Tetragonal Mn2FeCo5 from first principles

Mn2FeCo5 was built from MnFe3 (P4/mmm; itself made from Fe by substitution) by replacing 83.3% of the Fe by Co in an ordered pattern.

Method
The geometry is from PBEsol (GPAW, 650 eV cutoff) under symmetry constraints. Values from the machine-learned potential MACE-MPA-0 follow a separate relaxation.

Computing times, on virtual CPUs of a shared server
Method | k-points | One run
PBEsol (GPAW) | 9×9×9 | 4 min on 8 CPUs
MACE-MPA-0 | n/a | under 1 s on 1 CPU
One run is the wall time to compute the 8-atom cell from scratch, at fixed geometry with those k-points, plus any analysis of its bands, orbitals and charges, which differs between methods.

The density of states is a broadened average over interpolated bands, and can be 20% or more from the value at the Fermi level itself. The formation energy's elemental references include antiferromagnetic fcc Mn. Bulk Mn2FeCo5 was computed with parallel spins. At its relaxed geometry under PBEsol, one antiparallel start ends about 170 meV per magnetic atom higher, and no other order was tried.

Structure
The crystal is tetragonal (I4/mmm). Its primitive cell in extended XYZ format, in Å:
8
Lattice="-3.9843 0 -2.8071 3.9843 0 -2.8071 0 -3.9843 -2.8071" pbc="T T T"
Mn 1.992 -1.992 -2.807
Mn -1.992 -1.992 -2.807
Co 0 0 0
Co 0 -1.992 -1.404
Co 0 -1.992 -4.211
Co -1.992 0 -1.404
Co 1.992 0 -1.404
Fe 0 0 -2.807

Properties
Property | PBEsol | MACE-MPA-0
Formation energy (eV/atom) | 0.046 | 0.019
Spin moment per atom (μB) | 2.12 | n/a
Volume per atom (Å³) | 11.14 | 11.58
Bulk modulus (GPa) | n/a | 174
Density of states within 0.4 eV of E_F (states/eV per atom) | 0.98 | n/a

It has no band gap in PBEsol, and the states at the Fermi level are mainly Co d and Mn d.

Stability
At 0 K, MACE-MPA-0 finds no imaginary vibration in a supercell of 64 atoms. In PBEsol it is unstable against its elements.